Relaxed structures: CdMg3SeTe3

One point defect at a time was put into CdMg3SeTe3: Mg vacancy (next to 4 Te); Cd vacancy; Te vacancy (next to 1 Cd and 3 Mg). The perfect cell has 32 atoms. Its lattice was held, and the atoms relaxed.

A neutral Mg vacancy (next to 4 Te) in CdMg3SeTe3 (Pmm2), 32-atom cell, spin-polarized, relaxed in PBEsol (VASP):
{"group": "Fmm2", "cell": {"a": 17.957, "b": 17.993, "c": 12.604}, "sites": [["Cd", "8b", 0.25, 0.25, 0.2394], ["Cd", "8c", 0, 0.2441, 0.2437], ["Mg", "4a", 0, 0, 0.7536], ["Mg", "8d", 0.2457, 0, 0.2495], ["Mg", "16e", 0.1198, 0.1314, 0.5], ["Mg", "16e", 0.124, 0.13, 0.0114], ["Se", "16e", 0.124, 0.2487, 0.6219], ["Te", "8c", 0, 0.1115, 0.3586], ["Te", "8c", 0, 0.1293, 0.8772], ["Te", "8d", 0.1123, 0, 0.1351], ["Te", "8d", 0.1256, 0, 0.622], ["Te", "16e", 0.25, 0.1263, 0.3775]]}

A neutral Cd vacancy in CdMg3SeTe3 (Pmm2), 32-atom cell, relaxed in PBEsol (VASP):
{"group": "Fmm2", "cell": {"a": 17.957, "b": 17.993, "c": 12.604}, "sites": [["Cd", "4a", 0, 0, 0.4993], ["Cd", "8d", 0.2402, 0, 0.986], ["Mg", "8b", 0.25, 0.25, 0.0033], ["Mg", "8c", 0, 0.2394, 0.4822], ["Mg", "16e", 0.1238, 0.1098, 0.2595], ["Mg", "16e", 0.129, 0.1119, 0.7563], ["Se", "8d", 0.1185, 0, 0.8755], ["Se", "8d", 0.127, 0, 0.3876], ["Te", "8c", 0, 0.0781, 0.1262], ["Te", "8c", 0, 0.1274, 0.6306], ["Te", "16e", 0.1271, 0.2492, 0.3656], ["Te", "16e", 0.2462, 0.1226, 0.1258]]}

A neutral Te vacancy (next to 1 Cd and 3 Mg) in CdMg3SeTe3 (Pmm2), 32-atom cell, relaxed in PBEsol (VASP):
31
Lattice="8.9784 0 6.3022 -8.9784 0 6.3022 0 -8.9967 6.3022" pbc="T T T"
Mg 0 -0.104 3.064
Mg -4.498 -0.01 3.173
Mg 4.498 -0.01 3.173
Se -2.125 -4.526 4.682
Se 2.125 -4.526 4.682
Mg -2.271 -6.554 6.239
Mg 2.271 -6.554 6.239
Mg -2.185 -2.437 6.217
Mg 2.185 -2.437 6.217
Te -4.517 -6.679 7.938
Te 0 -6.694 7.891
Te 4.517 -6.679 7.938
Te -4.475 -2.279 7.855
Te 4.475 -2.279 7.855
Te 0 -2.071 7.934
Cd 0 -4.403 9.541
Cd -4.555 -4.439 9.675
Cd 4.555 -4.439 9.675
Te -2.199 -8.969 11.099
Te 2.199 -8.969 11.099
Te -6.778 -8.946 11.064
Te 6.778 -8.946 11.064
Se -2.22 -4.461 11.087
Se 2.22 -4.461 11.087
Mg -2.311 -6.572 12.527
Mg 2.311 -6.572 12.527
Mg -2.167 -2.339 12.591
Mg 2.167 -2.339 12.591
Te 0 -2.573 14.304
Cd 0 -5.422 15.346
Mg 0 -8.548 15.662
